Relaxed structures: CoCrS2Br2

One point defect at a time was put into a sheet of CoCrS2Br2: S vacancy (site 2 of 2); Br-on-S antisite (site 2 of 2); Co vacancy. The perfect cell has 36 atoms. Its lattice was held, and the atoms relaxed.

A sheet of CoCrS2Br2, spin-polarized, relaxed in PBEsol:
36
Lattice="10.2344 0 0 0 9.0201 0 0 0 18.5558" pbc="T T F"
Br 0 0 6.54
Br 3.411 0 6.54
Br 6.823 0 6.54
Br 0 4.51 6.54
Br 3.411 4.51 6.54
Br 6.823 4.51 6.54
Co 1.706 0 8.202
Co 5.117 0 8.202
Co 8.529 0 8.202
Co 1.706 4.51 8.202
Co 5.117 4.51 8.202
Co 8.529 4.51 8.202
S 1.706 2.255 8.656
S 5.117 2.255 8.656
S 8.529 2.255 8.656
S 1.706 6.765 8.656
S 5.117 6.765 8.656
S 8.529 6.765 8.656
S 0 0 9.621
S 3.411 0 9.621
S 6.823 0 9.621
S 0 4.51 9.621
S 3.411 4.51 9.621
S 6.823 4.51 9.621
Cr 0 2.255 10.235
Cr 3.411 2.255 10.235
Cr 6.823 2.255 10.235
Cr 0 6.765 10.235
Cr 3.411 6.765 10.235
Cr 6.823 6.765 10.235
Br 1.706 2.255 12.032
Br 5.117 2.255 12.032
Br 8.529 2.255 12.032
Br 1.706 6.765 12.032
Br 5.117 6.765 12.032
Br 8.529 6.765 12.032

A neutral Br-on-S antisite (site 2 of 2) in a sheet of CoCrS2Br2, 36-atom cell, spin-polarized, relaxed in PBEsol:
36
Lattice="10.2344 0 0 0 9.0201 0 0 0 18.5558" pbc="T T F"
Br 0 4.51 6.479
Br 3.419 4.51 6.487
Br 6.815 4.51 6.487
Br 0 0 6.632
Br 3.385 0 6.595
Br 6.85 0 6.595
Co 5.117 0 8.239
Co 1.723 4.51 8.154
Co 5.117 4.51 8.163
Co 8.512 4.51 8.154
Co 1.753 0 8.26
Co 8.481 0 8.26
S 1.706 2.265 8.637
S 5.117 2.255 8.626
S 8.528 2.265 8.637
S 1.706 6.755 8.637
S 5.117 6.765 8.626
S 8.528 6.755 8.637
S 0 4.51 9.5
S 3.425 4.51 9.577
S 6.81 4.51 9.577
S 3.438 0 9.682
S 6.797 0 9.682
Br 0 0 9.926
Cr 3.416 2.277 10.208
Cr 6.818 2.277 10.208
Cr 0 2.431 10.246
Cr 0 6.589 10.246
Cr 3.416 6.743 10.208
Cr 6.818 6.743 10.208
Br 5.117 2.296 12.015
Br 1.715 2.456 12.028
Br 8.519 2.456 12.028
Br 1.715 6.564 12.028
Br 8.519 6.564 12.028
Br 5.117 6.724 12.015

A neutral Co vacancy in a sheet of CoCrS2Br2, 36-atom cell, spin-polarized, relaxed in PBEsol:
35
Lattice="10.2344 0 0 0 9.0201 0 0 0 18.5558" pbc="T T F"
Br 6.823 4.51 6.525
Br 3.485 0 6.573
Br 6.823 0 6.559
Br 10.161 0 6.573
Br 0.013 4.51 6.551
Br 3.398 4.51 6.551
Co 5.11 0 8.223
Co 8.536 0 8.223
Co 1.706 4.51 8.23
Co 5.114 4.51 8.184
Co 8.532 4.51 8.184
S 1.706 2.321 8.626
S 5.123 2.265 8.646
S 8.523 2.265 8.646
S 1.706 6.699 8.626
S 5.123 6.755 8.646
S 8.523 6.755 8.646
S 3.418 4.51 9.633
S 6.823 4.51 9.571
S 10.227 4.51 9.633
S 6.823 0 9.652
S 3.691 0 9.821
S 9.955 0 9.821
Cr 0.021 2.181 10.178
Cr 3.39 2.181 10.178
Cr 6.823 2.285 10.242
Cr 6.823 6.735 10.242
Cr 0.021 6.839 10.178
Cr 3.39 6.839 10.178
Br 1.706 2.077 11.993
Br 5.095 2.473 12.001
Br 8.551 2.473 12.001
Br 5.095 6.547 12.001
Br 8.551 6.547 12.001
Br 1.706 6.943 11.993
